Relaxed structures: NaBaCeSbO6

In NaBaCeSbO6, every Sb atom was replaced by P, As, Nb or Bi. Each began in the structure of NaBaCeSbO6, and the atoms and the lattice relaxed within its symmetry.

NaBaCeNbO6 (F-43m), unstable to distortion according to a learned potential, relaxed in PBEsol (GPAW):
{"group": "F-43m", "cell": {"a": 8.403}, "sites": [["Ba", "4c", 0.25, 0.25, 0.25], ["Ce", "4a", 0, 0, 0], ["Na", "4d", 0.25, 0.25, 0.75], ["Nb", "4b", 0, 0, 0.5], ["O", "24f", 0, 0, 0.2642]]}

NaBaCeBiO6 (F-43m), unstable to distortion according to a learned potential, relaxed in PBEsol (GPAW):
{"group": "F-43m", "cell": {"a": 8.574}, "sites": [["Ba", "4c", 0.25, 0.25, 0.25], ["Bi", "4b", 0, 0, 0.5], ["Ce", "4a", 0, 0, 0], ["Na", "4d", 0.25, 0.25, 0.75], ["O", "24f", 0, 0, 0.2559]]}

NaBaCePO6 (F-43m), held on the lattice of NaBaCeSbO6, relaxed in PBEsol (GPAW):
{"group": "F-43m", "cell": {"a": 8.388}, "sites": [["Ba", "4c", 0.25, 0.25, 0.25], ["Ce", "4a", 0, 0, 0], ["Na", "4d", 0.25, 0.25, 0.75], ["O", "24f", 0, 0, 0.2832], ["P", "4b", 0, 0, 0.5]]}
